Relaxed structures: FeOsBi2I2

Biaxial strain was applied to FeOsBi2I2 in the (100) plane. Positive strain is tensile. Indices refer to the conventional cell of the ordered crystal (P2/m). The atoms and the rest of the lattice relaxed, so that the only stress is the imposed one.

FeOsBi2I2 (P2/m), -1.5% biaxial strain in the (100) plane, spin-polarized, relaxed in PBEsol (VASP):
{"group": "P2/m", "cell": {"a": 5.893, "b": 3.738, "c": 6.386, "beta": 94.54}, "sites": [["Bi", "2n", 0.2872, 0.5, 0.8498], ["Fe", "1h", 0.5, 0.5, 0.5], ["I", "2m", 0.2423, 0, 0.3625], ["Os", "1a", 0, 0, 0]]}

FeOsBi2I2 (P2/m), +1.5% biaxial strain in the (100) plane, spin-polarized, relaxed in PBEsol (VASP):
{"group": "P2/m", "cell": {"a": 5.742, "b": 3.852, "c": 6.581, "beta": 94.61}, "sites": [["Bi", "2n", 0.2839, 0.5, 0.8497], ["Fe", "1h", 0.5, 0.5, 0.5], ["I", "2m", 0.2442, 0, 0.3568], ["Os", "1a", 0, 0, 0]]}

FeOsBi2I2 (P2/m), +3% biaxial strain in the (100) plane, spin-polarized, relaxed in PBEsol (VASP):
{"group": "P2/m", "cell": {"a": 5.678, "b": 3.909, "c": 6.678, "beta": 94.41}, "sites": [["Bi", "2n", 0.2821, 0.5, 0.8503], ["Fe", "1h", 0.5, 0.5, 0.5], ["I", "2m", 0.2458, 0, 0.3522], ["Os", "1a", 0, 0, 0]]}

FeOsBi2I2 (P2/m), +3% biaxial strain in the (100) plane, other dimensions held, spin-polarized, relaxed in PBEsol (VASP):
{"group": "P2/m", "cell": {"a": 5.816, "b": 3.909, "c": 6.678, "beta": 94.77}, "sites": [["Bi", "2n", 0.2799, 0.5, 0.8529], ["Fe", "1h", 0.5, 0.5, 0.5], ["I", "2m", 0.2476, 0, 0.3493], ["Os", "1a", 0, 0, 0]]}
